Relaxed structures: Ti4Fe

In Ti4Fe at 6 GPa, every Ti atom was replaced by V, Mn or Hf. Each began in the structure of Ti4Fe, and the atoms and the lattice relaxed at 6 GPa within its symmetry.

Ti4Fe (I4/m), at 6 GPa, relaxed in PBEsol:
{"group": "I4/m", "cell": {"a": 6.968, "c": 2.935}, "sites": [["Fe", "2a", 0, 0, 0], ["Ti", "8h", 0.0871, 0.7216, 0.5]]}

V4Fe (I4/m), at 6 GPa, relaxed in PBEsol:
{"group": "I4/m", "cell": {"a": 6.432, "c": 2.869}, "sites": [["Fe", "2a", 0, 0, 0], ["V", "8h", 0.0997, 0.7033, 0.5]]}

V4Fe (I4/m), at 6 GPa, relaxed in r2SCAN:
{"group": "I4/m", "cell": {"a": 6.484, "c": 2.881}, "sites": [["Fe", "2a", 0, 0, 0], ["V", "8h", 0.0985, 0.7044, 0.5]]}

Mn4Fe (I4/m), at 6 GPa, spin-polarized, relaxed in PBEsol:
{"group": "I4/m", "cell": {"a": 6.132, "c": 2.757}, "sites": [["Fe", "2a", 0, 0, 0], ["Mn", "8h", 0.0972, 0.701, 0.5]]}

Mn4Fe (I4/m), at 6 GPa, spin-polarized, relaxed in r2SCAN (doubtful):
{"group": "I4/m", "cell": {"a": 6.045, "c": 2.938}, "sites": [["Fe", "2a", 0, 0, 0], ["Mn", "8h", 0.0977, 0.6996, 0.5]]}

Hf4Fe (I4/m), at 6 GPa, spin-polarized, relaxed in PBEsol:
{"group": "I4/m", "cell": {"a": 7.555, "c": 3.15}, "sites": [["Fe", "2a", 0, 0, 0], ["Hf", "8h", 0.0824, 0.7271, 0.5]]}

Hf4Fe (I4/m), at 6 GPa, spin-polarized, relaxed in HSE06:
{"group": "I4/m", "cell": {"a": 7.709, "c": 3.227}, "sites": [["Fe", "2a", 0, 0, 0], ["Hf", "8h", 0.0826, 0.7294, 0.5]]}
